Magnetic moments of HfVB2 (P63/mmc)

The starting structure is that of ScCrC2 (Pmmn), with Cr replaced by V, C replaced by B, and Sc replaced by Hf.

VASP relaxed the atoms and the lattice in PBE, with PBE PAW potentials (B, V_pv, Hf_pv), a 520 eV cutoff, Gaussian smearing of 0.1 eV and 8×3×5 k-points along the computed cell's own vectors. The spins are collinear and spin–orbit coupling is left out, so no moment has an orbital part. An atom's moment is the part within a sphere round it, so the atoms' moments needn't add up to the cell's.

Computing times, on virtual CPUs of a shared server
Method | k-points | Work | Runs | Total CPU time
PBE (VASP) | 8×3×5 | 1 cell of 16 atoms, relaxed | 4 | 52 min
A total includes any relaxation, mostly from another method's geometry, and further runs for band edges, spin states, other properties or references, whose cells and meshes can differ.

The PBE formation energy is against the pure elements, each relaxed by the same method, and has no fitted corrections. In a test on known compounds, such values lay typically 0.05 eV per atom from measured enthalpies, and over 0.18 in one case of ten. It doesn't show whether the crystal is stable against other compounds.

Property | Method and value
Net spin moment of the 16-atom cell | PBE gives 0.00 μB
Formation energy | PBE gives −0.620 eV/atom
Volume | PBE gives 11.95 Å³ per atom

In PBE the state given has no atom with a moment of 0.1 μB or more, and no gap or one of under 0.1 eV. Its spins started with sizes of 2.5 μB on V. The crystal was first relaxed from a start with parallel spins, and two other patterns of signs were then tried at that geometry. Both ended with much the same moments as the first. An order that wasn't tried may lie lower. The relaxation kept the symmetry of the atoms and their starting spins. Any distortions of under 0.02 Å were then averaged out. The crystal started in the space group Pmmn and ended in P63/mmc.

The crystal is hexagonal (P63/mmc). Its 16-atom cell in JSON:
{"lattice_angstrom": [[3.4058, 0.0, 0.0], [0.0, 9.5199, 0.0], [0.0, 0.0, 5.899]], "species": ["B", "B", "B", "B", "B", "B", "B", "B", "V", "V", "V", "V", "Hf", "Hf", "Hf", "Hf"], "fractional": [[0.0, 0.4069, 0.4167], [0.0, 0.5931, 0.4167], [0.5, 0.0931, 0.5833], [0.5, 0.9069, 0.5833], [0.0, 0.9069, 0.0833], [0.0, 0.0931, 0.0833], [0.5, 0.5931, 0.9167], [0.5, 0.4069, 0.9167], [0.0, 0.5, 0.0833], [0.5, 0.0, 0.9167], [0.0, 0.0, 0.4167], [0.5, 0.5, 0.5833], [0.0, 0.75, 0.75], [0.0, 0.25, 0.75], [0.5, 0.75, 0.25], [0.5, 0.25, 0.25]]}

Spin moments in μB, in the same order of atoms:
PBE: 0.00 0.00 0.00 0.00 0.00 0.00 0.00 0.00 0.00 0.00 0.00 0.00 0.00 0.00 0.00 0.00